Crystal record: Cd2Hg2ZnSe5 (R3m)

Cd2Hg2ZnSe5 was derived from Cd2Hg2ZnTe5 (R3m; itself made from CdTe by substitution) by replacing Te by Se.

The geometry is from r2SCAN (our DFT code, 500 eV cutoff) under symmetry constraints. Single-point runs followed with the hybrid HSE06 (VASP).

Computing times, on virtual CPUs of a shared AMD EPYC server
Method | k-points | One run
r2SCAN (our DFT code) | 7×7×7 | 3.7 min on 1 CPU
rMS-RPBEl (VASP) | 7×7×7 | not given
r2SCAN+rVV10 (our DFT code) | 7×7×7 | 86 s on 2 CPUs
HSE06 (VASP) | 4×4×4 | not given
HISS (our DFT code) | 4×4×4 | 75 s on 4 CPUs
One run is the wall time to compute the 10-atom cell from scratch, at fixed geometry with those k-points, plus any analysis of its bands, orbitals and charges, which differs between methods.

Spin-orbit coupling is left out of the properties listed below, though the crystal holds Hg. For the thermal conductivity, force constants were fitted to randomly displaced supercells, with k-meshes of their own, for the phonons' Boltzmann equation with three-phonon, four-phonon and isotope scattering. The crystal is perfect, ordered and at its 0 K volume, and conduction and scattering by electrons are left out. With r2SCAN or PBEsol, half of about 90 measured crystals came within a fifth and nine in ten within a factor of 2, not counting the softest and most anharmonic, for which no value is given. Heat that tunnels between modes is added, by Wigner's formula. Where a gap was too narrow for Born charges, long-range dipole forces are left out, which in tests changed a value by up to about 10%. Where vibrations are sensitive to thermal motion, as here, PBEsol has typically come out a sixth too low. A random alloy can conduct several times less than an ordered one, and tens of times less if its masses differ widely. A learned potential lacks long-range dipole forces, and is typically 10 to 25% from DFT.

data_Cd2Hg2ZnSe5
_symmetry_space_group_name_H-M 'R3m'
_symmetry_Int_Tables_number 160
_cell_length_a 4.28
_cell_length_b 4.28
_cell_length_c 52.689
_cell_angle_alpha 90
_cell_angle_beta 90
_cell_angle_gamma 120
loop_
_atom_site_label
_atom_site_fract_x
_atom_site_fract_y
_atom_site_fract_z
Zn1 0 0 0.6006
Cd1 0 0 0.9972
Cd2 0 0 0.3987
Se1 0 0 0.9468
Se2 0 0 0.5541
Se3 0 0 0.1521
Se4 0 0 0.7496
Se5 0 0 0.3484
Hg1 0 0 0.2025
Hg2 0 0 0.8001

At 0 K, r2SCAN finds no imaginary vibration at the zone centre.

Property | Method and value
Band gap (eV) | r2SCAN gives 0.13, HSE06 gives 0.62
Formation energy (eV/atom) | r2SCAN gives −0.555
Volume per atom (Å³) | r2SCAN gives 27.86
Mean lattice thermal conductivity at 300 K (W/(m K)) | r2SCAN gives 0.85

The r2SCAN gap is so narrow that the bands may be crossed or inverted. PBEsol in our DFT code disagrees on the mean lattice thermal conductivity at 300 K, giving 1.28 W/(m K). The machine-learned potential PET-OMat-S disagrees on the mean lattice thermal conductivity at 300 K, giving 1.17 W/(m K).